Crystal record: Mg4S2I3Br (Cm)

Mg4S2I3Br was modelled from Mg2SeI2 (P-3m1) by replacing 25% of the I by Br in an ordered pattern, then replacing Se by S.

Our DFT code relaxed the cell in r2SCAN+D3(BJ), with our DFT code's soft PAW datasets, plane waves to 500 eV, Gaussian smearing of 0.02 eV. That geometry also served for G0W0@r2SCAN (VASP). A copy was also relaxed with rVV10 (our DFT code).

Computing times, on virtual CPUs of a shared AMD EPYC server
Method | k-points | One run
r2SCAN+D3(BJ) (our DFT code) | 7×4×7 | 2.3 min on 1 CPU
rVV10 (our DFT code) | 7×4×7 | 2.3 min on 1 CPU
r2SCAN+D3(BJ)-ATM (our DFT code) | 7×4×7 | 71 s on 1 CPU
HISS (our DFT code) | 4×3×4 | 83 s on 2 CPUs
HSE06+D3(BJ) (our DFT code) | 4×3×4 | 65 s on 2 CPUs
G0W0@r2SCAN (VASP) | 4×2×4 | not given
One run is the wall time to compute the 10-atom cell from scratch, at fixed geometry with those k-points, plus any analysis of its bands, orbitals and charges, which differs between methods. Semilocal runs correct the energies, forces and stresses of HISS (our DFT code) and HSE06+D3(BJ) (our DFT code) for a coarse k-mesh, and a single run's time leaves them out.

The G0W0@r2SCAN gap is rough, as its basis and k-mesh aren't fully converged. Spin-orbit coupling is left out of the properties listed below, though the crystal holds I. The formation energy's elemental references include the Br2 molecule, the I2 molecule and the S8 molecule.

data_Mg4S2I3Br
_symmetry_space_group_name_H-M 'Cm'
_symmetry_Int_Tables_number 8
_cell_length_a 20.892
_cell_length_b 3.887
_cell_length_c 6.713
_cell_angle_alpha 90
_cell_angle_beta 108.65
_cell_angle_gamma 90
loop_
_atom_site_label
_atom_site_fract_x
_atom_site_fract_y
_atom_site_fract_z
Mg1 0.0715 0 0.7371
Mg2 0.5724 0 0.24
Mg3 0.9246 0 0.2537
Mg4 0.4256 0 0.7633
S1 0.999 0 0.9991
S2 0.4983 0 0.4985
Br1 0.3503 0 0.017
I1 0.8368 0 0.5044
I2 0.6608 0 0.9926
I3 0.1608 0 0.4943

At 0 K, rVV10 finds no imaginary vibration at the zone centre.

Property | r2SCAN+D3(BJ) | G0W0@r2SCAN | rVV10
Band gap (eV) | 3.04 | 4.31 | 2.29
Formation energy (eV/atom) | −1.605 | n/a | −1.489
Volume per atom (Å³) | 25.83 | n/a | 26.41
Bulk modulus (GPa) | 27 | n/a | 29

In r2SCAN+D3(BJ) the gap is nearly direct; the valence edge is mainly I p; the conduction edge is mainly Mg s.